Relaxed structures: In2Ga2As3Sb

In In2Ga2As3Sb, every As atom was replaced by N or P. Each began in the structure of In2Ga2As3Sb, and the atoms and the lattice relaxed within its symmetry.

In2Ga2P3Sb (Cm), relaxed in r2SCAN (VASP):
{"group": "Cm", "cell": {"a": 13.811, "b": 4.121, "c": 7.156, "beta": 99.93}, "sites": [["Ga", "2a", 0.0491, 0.5, 0.1829], ["Ga", "2a", 0.0666, 0, 0.6874], ["In", "2a", 0.3156, 0.5, 0.9191], ["In", "2a", 0.3231, 0, 0.463], ["P", "2a", 0.0034, 0, 0.9937], ["P", "2a", 0.01, 0.5, 0.5088], ["P", "2a", 0.2415, 0, 0.7488], ["Sb", "2a", 0.2407, 0.5, 0.2464]]}

In2Ga2P3Sb (Cm), held on the lattice of In2Ga2As3Sb, relaxed in r2SCAN (VASP):
{"group": "Cm", "cell": {"a": 14.167, "b": 4.241, "c": 7.364, "beta": 99.97}, "sites": [["Ga", "2a", 0.0502, 0.5, 0.1832], ["Ga", "2a", 0.067, 0, 0.6876], ["In", "2a", 0.3149, 0.5, 0.9193], ["In", "2a", 0.322, 0, 0.4621], ["P", "2a", 0.0027, 0, 0.994], ["P", "2a", 0.009, 0.5, 0.5087], ["P", "2a", 0.2425, 0, 0.7484], ["Sb", "2a", 0.2418, 0.5, 0.2467]]}

In2Ga2P3Sb (Cm), held on the lattice of In2Ga2As3Sb, relaxed in PBEsol (VASP):
{"group": "Cm", "cell": {"a": 14.12, "b": 4.225, "c": 7.348, "beta": 99.95}, "sites": [["Ga", "2a", 0.049, 0.5, 0.1827], ["Ga", "2a", 0.0665, 0, 0.6874], ["In", "2a", 0.3154, 0.5, 0.9193], ["In", "2a", 0.3226, 0, 0.4633], ["P", "2a", 0.0032, 0, 0.994], ["P", "2a", 0.0094, 0.5, 0.5086], ["P", "2a", 0.2425, 0, 0.7485], ["Sb", "2a", 0.2414, 0.5, 0.2463]]}
